Relaxed structures: VTe2

A second layer was laid on a sheet of VTe2, in different stackings. The atoms and the in-plane lattice relaxed, and the threefold axis kept the layers from sliding.

A sheet of VTe2, spin-polarized, relaxed in PBE+D3(BJ) (GPAW):
3
Lattice="3.5149 0 0 -1.7575 3.044 0 0 0 16.4059" pbc="T T F"
Te 1.757 1.015 6.449
V 0 0 8.203
Te 0 2.029 9.957

A sheet of VTe2, two layers, parallel, Te over V, spin-polarized, relaxed in PBE+D3(BJ) (GPAW):
6
Lattice="3.5097 0 0 -1.7548 3.0394 0 0 0 23.0099" pbc="T T F"
Te 1.755 1.013 6.392
V 0 0 8.151
Te 0 2.026 9.899
Te 0 0 13.111
V 0 2.026 14.859
Te 1.755 1.013 16.618

A sheet of VTe2, two layers, parallel, Te over a deeper Te, spin-polarized, relaxed in PBE+D3(BJ) (GPAW):
6
Lattice="3.5289 0 0 -1.7644 3.0561 0 0 0 23.0099" pbc="T T F"
Te 1.764 1.019 6.518
V 0 0 8.273
Te 0 2.037 9.992
Te 1.764 1.019 13.018
V 0 0 14.737
Te 0 2.037 16.492

A sheet of VTe2, two layers, turned 180°, Te over Te, spin-polarized, relaxed in PBE+D3(BJ) (GPAW):
6
Lattice="3.5086 0 0 -1.7543 3.0385 0 0 0 23.7099" pbc="T T F"
Te 1.754 1.013 6.412
V 0 0 8.17
Te 0 2.026 9.919
Te 0 2.026 13.791
V 0 0 15.54
Te 1.754 1.013 17.298

A sheet of VTe2, two layers, turned 180°, Te over a deeper Te, spin-polarized, relaxed in PBE+D3(BJ) (GPAW):
6
Lattice="3.5192 0 0 -1.7596 3.0477 0 0 0 23.0099" pbc="T T F"
Te 1.76 1.016 6.437
V 0 0 8.193
Te 0 2.032 9.93
Te 1.76 1.016 13.078
V 0 2.032 14.818
Te 0 0 16.573
